In2FeF4 (I4/mmm)

This crystal was derived from In2CoF4 (I4/mmm; itself made from Tl2CoF4 by substitution) by replacing Co by Fe.

Method
Our DFT code relaxed the cell in r2SCAN, with our DFT code's soft PAW datasets, plane waves to 500 eV, Gaussian smearing of 0.1 eV. A copy was also relaxed with PBEsol (our DFT code) and the machine-learned potential PET-OMat-S.

Computing times, on virtual CPUs of a shared Intel Xeon (Granite Rapids) server
Method | k-points | One run
r2SCAN (our DFT code) | 9×9×9 | 3.1 min on 2 CPUs
r2SCAN (VASP) | 9×9×9 | not given
PBEsol (our DFT code) | 9×9×9 | 1.9 min on 2 CPUs
r2SCAN+rVV10 (our DFT code) | 9×9×9 | 3.4 min on 1 CPU
HSE06 (our DFT code) | 5×5×5 | 4 min on 2 CPUs
PET-OMat-S | n/a | under 1 s on 1 CPU
One run is the wall time to compute the 7-atom cell from scratch, at fixed geometry with those k-points, plus any analysis of its bands, orbitals and charges, which differs between methods.

A machine-learned potential finds that this structure, once disturbed, distorts and gains at least 52 meV per atom. The density of states is a broadened average over interpolated bands, and can be 20% or more from the value at the Fermi level itself. The spins were started parallel, and another order may lie lower.

Structure
The crystal is tetragonal, I4/mmm (No. 139), with a = 4.048 Å, c = 14.282 Å. Its sites are F 4e (0, 0, 0.1466), 4c (0, 1/2, 0); Fe 2a (0, 0, 0); In 4e (0, 0, 0.3454).

Properties
Property | r2SCAN | PBEsol | PET-OMat-S
Formation energy (eV/atom) | −1.922 | −1.632 | n/a
Spin moment per atom (μB) | 0.57 | 0.57 | n/a
Volume per atom (Å³) | 16.71 | 16.35 | 17.94
Density of states at E_F (states/eV per atom) | 0.56 | 0.74 | n/a

It has no band gap in r2SCAN, and the states at the Fermi level are mainly Fe d. In VASP, r2SCAN gives a density of states at E_F of 0.74 states/eV per atom.

Stability
At 0 K, PET-OMat-S finds it unstable, with imaginary vibration at the zone centre (down to 47i cm⁻¹).